LiCo2Ga3O8 (Pmna)

The starting structure is that of LiGa5O8 (Pmna), with the Ga on one of its sites replaced by Co.

Method
VASP relaxed the atoms and the lattice in PBE+U, with PBE PAW potentials (Li_sv, O, Co, Ga_d), a 520 eV cutoff, Gaussian smearing of 0.05 eV, U = 3.32 eV on Co d and 4×4×3 k-points along the computed cell's own vectors. r2SCAN was run once at that geometry, with no U, from the same starting spins. The spins are collinear and spin–orbit coupling is left out, so no moment has an orbital part. An atom's moment is the part within a sphere round it, so the atoms' moments needn't add up to the cell's.

Computing times, on virtual CPUs of a shared Intel Xeon server
Method | k-points | Work | Runs | Total CPU time
PBE+U (VASP) | 4×4×3 | 1 cell of 28 atoms, relaxed | 15 | 9 h
r2SCAN (VASP) | 4×4×3 | 1 cell of 28 atoms, fixed geometry | 1 | 48 min
A total includes any relaxation, mostly from another method's geometry, and further runs for band edges, spin states, other properties or references, whose cells and meshes can differ.

The PBE+U formation energy is against the pure elements, each relaxed by the same method but with no U on Co. It includes the fitted corrections of Wang et al. (2021) that the Materials Project uses: −0.687 eV for each O and −1.638 eV for each Co. In a test on known compounds, such values lay typically 0.05 eV per atom from measured enthalpies, and over 0.18 in one case of ten. It doesn't show whether the crystal is stable against other compounds.

Structure
The crystal is orthorhombic, Pmna (No. 53), with a = 5.789 Å, b = 5.706 Å, c = 8.254 Å. These and the sites are of the conventional cell, and the computed one has 28 atoms.

Element | Site | Position | Spin moment in PBE+U (μB) | Spin moment in r2SCAN (μB)
Li | 2c | 0, 1/2, 1/2 | 0.00 | 0.00
O | 4h | 0, 0.0206, 0.2536 | 0.00 | 0.00
O | 8i | 0.2638, 0.2456, 0.0169 | 0.00 | 0.00
O | 4h | 0, 0.4801, 0.2479 | 0.00 | 0.00
Co | 4g | 1/4, 0.2561, 1/4 | 0.00 | 0.00
Ga | 4h | 0, 0.7467, 0.1113 | 0.00 | 0.00
Ga | 2b | 0, 0, 1/2 | 0.00 | 0.00

Results
Property | Method and value
Net spin moment of the 28-atom cell | PBE+U gives 0.00 μB, r2SCAN gives 0.00 μB
Formation energy | PBE+U gives −1.945 eV/atom
Volume | PBE+U gives 9.74 Å³ per atom

In PBE+U the state given has no atom with a moment of 0.1 μB or more, and a gap at the computed k-points. Its spins started with sizes of 0.6 μB on Co. The crystal was first relaxed from a start with parallel spins, and two other patterns of signs were then tried at that geometry. Both ended with much the same moments as the first. An order that wasn't tried may lie lower. The same was done from high starting moments on Co, which ended 27 meV per atom higher, with up to 3.1 μB on Co. The relaxation kept the symmetry of the atoms and their starting spins. Any distortions of under 0.02 Å were then averaged out.